Relaxed structures: GeSb4S7

In GeSb4S7, every Sb atom was replaced by P or As. Each began in the structure of GeSb4S7, and the atoms and the lattice relaxed within its symmetry.

GeSb4S7 (P-3m1), relaxed in LDA (GPAW):
{"group": "P-3m1", "cell": {"a": 3.828, "c": 20.792}, "sites": [["Ge", "1a", 0, 0, 0], ["S", "1b", 0, 0, 0.5], ["S", "2c", 0, 0, 0.2271], ["S", "2d", "1/3", "2/3", 0.6551], ["S", "2d", "1/3", "2/3", 0.9283], ["Sb", "2d", "1/3", "2/3", 0.158], ["Sb", "2d", "1/3", "2/3", 0.4143]]}

GeSb4S7 (P-3m1), relaxed in vdW-DF3-opt1 (Quantum ESPRESSO):
{"group": "P-3m1", "cell": {"a": 3.882, "c": 21.301}, "sites": [["Ge", "1a", 0, 0, 0], ["S", "1b", 0, 0, 0.5], ["S", "2c", 0, 0, 0.2249], ["S", "2d", "1/3", "2/3", 0.6533], ["S", "2d", "1/3", "2/3", 0.9287], ["Sb", "2d", "1/3", "2/3", 0.1571], ["Sb", "2d", "1/3", "2/3", 0.415]]}

GeP4S7 (P-3m1), unstable to distortion according to a learned potential, relaxed in rev-vdW-DF2 (VASP):
{"group": "P-3m1", "cell": {"a": 3.507, "c": 20.644}, "sites": [["Ge", "1a", 0, 0, 0], ["P", "2d", "1/3", "2/3", 0.1589], ["P", "2d", "1/3", "2/3", 0.4236], ["S", "1b", 0, 0, 0.5], ["S", "2c", 0, 0, 0.2205], ["S", "2d", "1/3", "2/3", 0.6397], ["S", "2d", "1/3", "2/3", 0.9184]]}

GeP4S7 (P-3m1), unstable to distortion according to a learned potential, relaxed in LDA (GPAW):
{"group": "P-3m1", "cell": {"a": 3.447, "c": 20.095}, "sites": [["Ge", "1a", 0, 0, 0], ["P", "2d", "1/3", "2/3", 0.1594], ["P", "2d", "1/3", "2/3", 0.4237], ["S", "1b", 0, 0, 0.5], ["S", "2c", 0, 0, 0.222], ["S", "2d", "1/3", "2/3", 0.6406], ["S", "2d", "1/3", "2/3", 0.9177]]}

GeP4S7 (P-3m1), unstable to distortion according to a learned potential, relaxed in vdW-DF3-opt1 (Quantum ESPRESSO):
{"group": "P-3m1", "cell": {"a": 3.496, "c": 20.533}, "sites": [["Ge", "1a", 0, 0, 0], ["P", "2d", "1/3", "2/3", 0.1588], ["P", "2d", "1/3", "2/3", 0.4236], ["S", "1b", 0, 0, 0.5], ["S", "2c", 0, 0, 0.2206], ["S", "2d", "1/3", "2/3", 0.64], ["S", "2d", "1/3", "2/3", 0.9184]]}

GeAs4S7 (P-3m1), unstable to distortion according to a learned potential, relaxed in LDA (GPAW):
{"group": "P-3m1", "cell": {"a": 3.598, "c": 20.301}, "sites": [["As", "2d", "1/3", "2/3", 0.1595], ["As", "2d", "1/3", "2/3", 0.4191], ["Ge", "1a", 0, 0, 0], ["S", "1b", 0, 0, 0.5], ["S", "2c", 0, 0, 0.2251], ["S", "2d", "1/3", "2/3", 0.6474], ["S", "2d", "1/3", "2/3", 0.9226]]}

GeAs4S7 (P-3m1), unstable to distortion according to a learned potential, relaxed in vdW-DF3-opt1 (Quantum ESPRESSO):
{"group": "P-3m1", "cell": {"a": 3.649, "c": 20.791}, "sites": [["As", "2d", "1/3", "2/3", 0.1586], ["As", "2d", "1/3", "2/3", 0.4195], ["Ge", "1a", 0, 0, 0], ["S", "1b", 0, 0, 0.5], ["S", "2c", 0, 0, 0.2232], ["S", "2d", "1/3", "2/3", 0.646], ["S", "2d", "1/3", "2/3", 0.9232]]}

GeAs4S7 (P-3m1), held on the lattice of GeSb4S7, relaxed in LDA (GPAW):
{"group": "P-3m1", "cell": {"a": 3.827, "c": 20.793}, "sites": [["As", "2d", "1/3", "2/3", 0.151], ["As", "2d", "1/3", "2/3", 0.4234], ["Ge", "1a", 0, 0, 0], ["S", "1b", 0, 0, 0.5], ["S", "2c", 0, 0, 0.2107], ["S", "2d", "1/3", "2/3", 0.6373], ["S", "2d", "1/3", "2/3", 0.927]]}

GeAs4S7 (P-3m1), held on the lattice of GeSb4S7, relaxed in vdW-DF3-opt1 (Quantum ESPRESSO):
{"group": "P-3m1", "cell": {"a": 3.882, "c": 21.301}, "sites": [["As", "2d", "1/3", "2/3", 0.1504], ["As", "2d", "1/3", "2/3", 0.4236], ["Ge", "1a", 0, 0, 0], ["S", "1b", 0, 0, 0.5], ["S", "2c", 0, 0, 0.2093], ["S", "2d", "1/3", "2/3", 0.6364], ["S", "2d", "1/3", "2/3", 0.9274]]}
